Relaxed structures: HfZr2S3Te3

Sheets with different numbers of (010) layers were taken from layered HfZr2S3Te3, stacked as in the bulk. Indices refer to the conventional cell of the ordered crystal (P1). Each sheet stands free in vacuum, and its atoms and in-plane lattice relaxed.

A sheet of HfZr2S3Te3 (P1), 1 layer, relaxed in rVV10:
9
Lattice="3.8014 0.0003 0 -1.8988 9.9881 0 0 0 16.9221" pbc="T T F"
Te -0.027 2.27 6.532
Te -0.003 8.802 6.5
S 1.908 5.546 7.142
Hf 1.897 9.967 8.441
Zr 1.967 3.347 8.475
Zr -0.001 6.669 8.488
S 1.901 1.041 9.732
S 1.9 7.87 9.832
Te -0.03 4.43 10.434

A sheet of HfZr2S3Te3 (P1), 2 layers, relaxed in rVV10:
18
Lattice="3.8037 -0.0014 0 -1.9044 9.9756 0 0 0 23.4255" pbc="T T F"
Te 0.029 2.269 6.533
Te 0.004 8.803 6.479
S 1.896 5.527 7.115
Zr 0.002 6.658 8.445
Hf -1.898 9.955 8.43
Zr 1.841 3.339 8.482
S 1.903 1.03 9.741
S 1.905 7.849 9.802
Te 0.031 4.44 10.421
Te -0.001 8.192 13.021
Te 0.021 1.654 13.05
S 1.89 4.932 13.651
Zr 1.835 2.734 14.985
Zr -0.003 6.058 15.004
Hf 1.901 9.343 14.969
S 1.899 0.434 16.255
S 1.9 7.244 16.355
Te 0.027 3.818 16.945

A sheet of HfZr2S3Te3 (P1), 3 layers, relaxed in rVV10:
27
Lattice="3.8034 -0.0015 0 -1.9044 9.9756 0 0 0 29.9289" pbc="T T F"
Te 0.03 2.185 6.527
Te 0.005 8.724 6.474
S 1.897 5.445 7.105
Zr 0.002 6.577 8.435
Hf 1.906 9.872 8.428
Zr 1.843 3.257 8.474
S 1.904 0.95 9.738
S 1.905 7.765 9.796
Te 0.031 4.362 10.41
Te 0 8.209 13.002
Te 0.021 1.65 13.053
S 1.892 4.921 13.62
Zr 1.844 2.734 14.99
Zr -0.003 6.059 14.955
Hf 1.901 9.344 14.963
S 1.9 0.429 16.268
S 1.9 7.234 16.324
Te 0.025 3.843 16.929
Te -0.002 7.667 19.531
Te 0.019 1.123 19.564
S 1.89 4.402 20.157
Zr 1.838 2.206 21.497
Zr -0.004 5.53 21.508
Hf 1.9 8.814 21.483
S -0.005 9.882 22.769
S 1.9 6.713 22.863
Te 0.026 3.293 23.456
